Ti2Ir2SiGe (P-6m2)

Ti2Ir2SiGe was modelled from TiIrGe (P-6m2) by replacing 50% of the Ge by Si in an ordered pattern.

How was it computed?
Our DFT code relaxed the cell in r2SCAN, with our DFT code's soft PAW datasets, plane waves to 500 eV, Gaussian smearing of 0.1 eV. That geometry also served for RPA@r2SCAN (VASP). A copy was also relaxed with the hybrid HSE06 (our DFT code).

Computing times, on virtual CPUs of a shared Intel Xeon server
Method | k-points | One run
r2SCAN (our DFT code) | 10×10×6 | 76 s on 1 CPU
mBEEF (VASP) | 10×10×6 | not given
r2SCAN+SOC (our DFT code) | 10×10×6 | 2.7 min on 1 CPU
HSE06 (our DFT code) | 8×8×5 | 85 s on 4 CPUs
RPA@r2SCAN (VASP) | n/a | not given
One run is the wall time to compute the 6-atom cell from scratch, at fixed geometry with those k-points, plus any analysis of its bands, orbitals and charges, which differs between methods. The RPA's time for a cell covers about twenty starts of its program, on the primitive cell and several k-meshes, which count as one run.

The RPA's numerical error is about 5 meV per atom in a crystal with a clear gap and 15 in one without, or at times three times that, so it doesn't resolve smaller differences. HSE06 tends to make a metal's bands too wide and its moments too large, so a GGA is often nearer to measurement. The density of states is a broadened average over interpolated bands, and can be 20% or more from the value at the Fermi level itself.

Where are the atoms?
data_Ti2Ir2SiGe
_symmetry_space_group_name_H-M 'P-6m2'
_symmetry_Int_Tables_number 187
_cell_length_a 4.21
_cell_length_b 4.21
_cell_length_c 5.726
_cell_angle_alpha 90
_cell_angle_beta 90
_cell_angle_gamma 120
loop_
_atom_site_label
_atom_site_fract_x
_atom_site_fract_y
_atom_site_fract_z
Ti1 0 0 0.2487
Si1 0.6667 0.3333 0
Ge1 0.6667 0.3333 0.5
Ir1 0.3333 0.6667 0
Ir2 0.3333 0.6667 0.5

What does the calculation predict?
Property | r2SCAN | HSE06 | RPA@r2SCAN
Formation energy (eV/atom) | −0.834 | −0.916 | −0.781
Volume per atom (Å³) | 14.65 | 14.48 | n/a
Bulk modulus (GPa) | 216 | 227 | n/a
Density of states within 0.4 eV of E_F (states/eV per atom) | 0.63 | 0.51 | n/a
Shear modulus (GPa) | 86 | 93 | n/a
Debye temperature from elasticity (K) | 382 | 396 | n/a

It has no band gap in r2SCAN, and the states at the Fermi level are mainly Ti d and Ir d. It has none in HSE06 either.

What is known of its stability?
At 0 K, PBEsol in our DFT code finds it unstable, with imaginary vibration at the zone centre (down to 119i cm⁻¹).